Magnetic moments of Li5FeTi6O16 (Pm)

The starting structure is Materials Project mp-774656.

Method
VASP relaxed the atoms and the lattice in PBE+U, with PBE PAW potentials (Li_sv, O, Ti_pv, Fe_pv), a 520 eV cutoff, Gaussian smearing of 0.05 eV, U = 5.3 eV on Fe d and 4×4×3 k-points along the computed cell's own vectors. r2SCAN was run once at that geometry, with no U, from the same starting spins. The spins are collinear and spin–orbit coupling is left out, so no moment has an orbital part. An atom's moment is the part within a sphere round it, so the atoms' moments needn't add up to the cell's. In a test, such moments on V to Ni lay typically 0.2 to 0.4 μB from measured ordered moments.

Computing times, on virtual CPUs of a shared Intel Xeon server
Method | k-points | Work | Runs | Total CPU time
PBE+U (VASP) | 4×4×3 | 1 cell of 28 atoms, relaxed | 2 | 62 min
r2SCAN (VASP) | 4×4×3 | 1 cell of 28 atoms, fixed geometry | 1 | 68 min
A total includes any relaxation, mostly from another method's geometry, and further runs for band edges, spin states, other properties or references, whose cells and meshes can differ.

The PBE+U formation energy is against the pure elements, each relaxed by the same method but with no U on Fe. It includes the fitted corrections of Wang et al. (2021) that the Materials Project uses: −0.687 eV for each O and −2.256 eV for each Fe. In a test on known compounds, such values lay typically 0.05 eV per atom from measured enthalpies, and over 0.18 in one case of ten. It doesn't show whether the crystal is stable against other compounds.

Structure
The crystal is monoclinic, Pm (No. 6), with a = 5.938 Å, b = 5.964 Å, c = 8.439 Å, β = 90.5°. These and the sites are of the conventional cell, and the computed one has 28 atoms.

Element | Site | Position | Spin moment in PBE+U (μB) | Spin moment in r2SCAN (μB)
Li | 1b | 0.4933, 1/2, 0.0007 | 0.00 | 0.00
Li | 1a | 0.2381, 0, 0.1163 | 0.00 | 0.00
Li | 1a | 0.0102, 0, 0.5000 | 0.00 | 0.00
Li | 1b | 0.7342, 1/2, 0.6214 | 0.00 | 0.00
Li | 1a | 0.7703, 0, 0.8805 | 0.00 | 0.00
O | 2c | 0.7618, 0.2736, 0.0229 | 0.01 | 0.01
O | 1b | 0.9883, 1/2, 0.2477 | 0.07 | 0.09
O | 1b | 0.5234, 1/2, 0.2520 | 0.11 | 0.15
O | 1a | 0.5228, 0, 0.2586 | 0.00 | 0.00
O | 1a | 0.9622, 0, 0.2515 | 0.01 | 0.01
O | 2c | 0.7339, 0.2296, 0.4813 | 0.00 | 0.00
O | 2c | 0.2638, 0.2375, 0.5101 | 0.13 | 0.18
O | 1a | 0.0424, 0, 0.7421 | 0.01 | 0.01
O | 1a | 0.4828, 0, 0.7385 | 0.00 | 0.01
O | 1b | 0.0136, 1/2, 0.7610 | 0.00 | 0.00
O | 1b | 0.4585, 1/2, 0.7509 | 0.00 | 0.00
O | 2c | 0.2284, 0.2705, 0.9801 | 0.00 | 0.00
Ti | 1b | 0.9907, 1/2, 0.9897 | 0.00 | 0.00
Ti | 2c | 0.7513, 0.2412, 0.2463 | 0.02 | 0.02
Ti | 1a | 0.5250, 0, 0.5068 | 0.02 | 0.02
Ti | 2c | 0.2518, 0.2485, 0.7582 | 0.01 | 0.01
Fe | 1b | 0.2624, 1/2, 0.3844 | 4.24 | 4.04

Results
Net spin moment of the 28-atom cell: PBE+U gives 5.00 μB, r2SCAN gives 5.00 μB
Formation energy: PBE+U gives −3.047 eV/atom
Volume: PBE+U gives 10.67 Å³ per atom

In PBE+U the state given has parallel spins, and a gap at the computed k-points. Its spins started with sizes of 0.6 μB on Ti and 5 μB on Fe. The crystal was relaxed from a start with parallel spins. No other order was tried, so the true one is left open. The relaxation kept the symmetry of the atoms and their starting spins. Any distortions of under 0.02 Å were then averaged out.